Crystal record: In3GaAsPSb2 (Amm2)

In3GaAsPSb2 was modelled from In3GaAs2Sb2 (Amm2; itself made from InAs by substitution) by replacing 50% of the As by P in an ordered pattern.

VASP relaxed the cell in r2SCAN, with PBE PAW potentials (P, Ga_d, As, In_d, Sb), a 450 eV cutoff, Gaussian smearing of 0.02 eV. A copy was also relaxed with PBEsol (VASP).

Computing times, on virtual CPUs of a shared Intel Xeon server
Method | k-points | One run
r2SCAN (VASP) | 6×4×4 | 2.9 min on 2 CPUs
PBEsol (VASP) | 6×4×4 | 2.9 min on 1 CPU
PBE0 (VASP) | 4×2×2 | 3.9 min on 16 CPUs
HSE06 (VASP) | 4×2×2 | 4.4 min on 16 CPUs
One run is the wall time to compute the 8-atom cell from scratch, at fixed geometry with those k-points, plus any analysis of its bands, orbitals and charges, which differs between methods. Semilocal runs correct the energies, forces and stresses of PBE0 (VASP) and HSE06 (VASP) for a coarse k-mesh, and a single run's time leaves them out.

The formation energy's elemental references include orthorhombic P. The hardness isn't simulated, but is estimated as 0.151 times the shear modulus, by Teter's empirical rule. In tests on known covalent crystals, that was typically within 20% of the measured hardness, and at times 50% off. It leaves out the hardening of real samples by alloying, dopants and other defects.

Method | Formation energy (eV/atom) | Volume per atom (Å³) | Bulk modulus (GPa) | Vickers hardness estimate (GPa)
r2SCAN | −0.248 | 29.51 | 53 | 4.2
PBEsol | −0.094 | 29.12 | 52 | 3.8

It has no band gap in r2SCAN. GAM in the program VASP disagrees on the volume per atom, giving 31.76 Å³. MS2 in the program VASP has no result, as its relaxation didn't settle in 14 steps.

At 0 K, PBEsol finds no imaginary vibration at the zone centre. Its r2SCAN energy of mixing from In3GaAs2Sb2 and In3GaP2Sb2 in the Amm2 structure is +11 meV/atom.

The crystal is orthorhombic (Amm2). Its primitive cell in POSCAR format:
In3GaAsPSb2
1.0
0 -4.3492 0
-6.1913 0 4.3832
-6.1913 0 -4.3832
Ga P As In Sb
1 1 1 3 2
Direct
0 0.3857 0.3857
0.5 0.4906 0.4906
0.5 0.0021 0.0021
0.5 0.371 0.857
0 0.8833 0.8833
0.5 0.857 0.371
0 0.4963 0.0139
0 0.0139 0.4963